Magnetic moments of Er3Ho9Mn2Bi4 (Pm)

The starting structure is Materials Project mp-1223940.

Method
VASP relaxed the atoms and the lattice in PBE, with PBE PAW potentials (Mn_pv, Ho_3, Er_3, Bi), a 520 eV cutoff, Gaussian smearing of 0.1 eV and 3×6×2 k-points along the computed cell's own vectors. The spins are collinear and spin–orbit coupling is left out, so no moment has an orbital part. An atom's moment is the part within a sphere round it, so the atoms' moments needn't add up to the cell's. In a test, such moments on V to Ni lay typically 0.2 to 0.4 μB from measured ordered moments. In a test, a search of spin orders like the one below ended with antiparallel spins for three in four known antiferromagnets, and with parallel ones for seven in eight ferromagnets.

Computing times, on virtual CPUs of a shared Intel Xeon server
Method | k-points | Work | Runs | Total CPU time
PBE (VASP) | 3×6×2 | 1 cell of 18 atoms, relaxed | 3 | 4.9 h
A total includes any relaxation, mostly from another method's geometry, and further runs for band edges, spin states, other properties or references, whose cells and meshes can differ.

The 4f electrons of Ho are frozen in the core, as in Ho³⁺, so no computed moment includes theirs. By Hund's rules the free ion has 10 μB, from spin and orbit together, and a crystal's field can lower that. The 4f electrons of Er are frozen in the core, as in Er³⁺, so no computed moment includes theirs. By Hund's rules the free ion has 9 μB, from spin and orbit together, and a crystal's field can lower that. The PBE formation energy is against the pure elements, each relaxed by the same method, and has no fitted corrections. In a test on known compounds, such values lay typically 0.05 eV per atom from measured enthalpies, and over 0.18 in one case of ten. It doesn't show whether the crystal is stable against other compounds.

Structure
The crystal is monoclinic, Pm (No. 6), with a = 8.273 Å, b = 4.257 Å, c = 14.321 Å, β = 90.0°. These and the sites are of the conventional cell, and the computed one has 18 atoms.

Element | Site | Position | Spin moment in PBE, without the 4f electrons of Ho and Er (μB)
Mn | 1b | 0.9994, 1/2, 0.0006 | −2.43
Mn | 1b | 0.4989, 1/2, 0.4999 | −2.43
Ho | 1b | 0.6958, 1/2, 0.6954 | 0.26
Ho | 1b | 0.6955, 1/2, 0.3044 | 0.26
Ho | 1b | 0.1959, 1/2, 0.8046 | 0.26
Ho | 1a | 0.2328, 0, 0.0002 | 0.38
Ho | 1a | 0.7326, 0, 0.4999 | 0.38
Ho | 1a | 0.3831, 0, 0.3833 | 0.37
Ho | 1a | 0.8836, 0, 0.8836 | 0.38
Ho | 1a | 0.8833, 0, 0.1168 | 0.37
Ho | 1a | 0.3833, 0, 0.6166 | 0.38
Er | 1b | 0.1097, 1/2, 0.4999 | 0.26
Er | 1b | 0.6098, 1/2, 0.0000 | 0.26
Er | 1b | 0.1951, 1/2, 0.1949 | 0.26
Bi | 1a | 0.0004, 0, 0.3335 | 0.01
Bi | 1a | 0.5005, 0, 0.8337 | 0.00
Bi | 1a | 0.4998, 0, 0.1663 | 0.01
Bi | 1a | 0.0003, 0, 0.6664 | 0.00

Results
Property | Method and value
Net spin moment of the 18-atom cell, without the 4f electrons of Ho and Er | PBE gives 0.10 μB
Formation energy | PBE gives −0.401 eV/atom
Volume | PBE gives 28.02 Å³ per atom

In PBE the state given has antiparallel spins that cancel, and no gap or one of under 0.1 eV. Its spins started with sizes of 4 μB on Mn. The crystal was first relaxed from a start with parallel spins, and one other pattern of signs was then tried at that geometry. The first state is the one given. The other had antiparallel spins that cancel, and lay 13 meV per atom of Mn above it. An order that wasn't tried may lie lower. The relaxation kept the symmetry of the atoms and their starting spins. Any distortions of under 0.02 Å were then averaged out.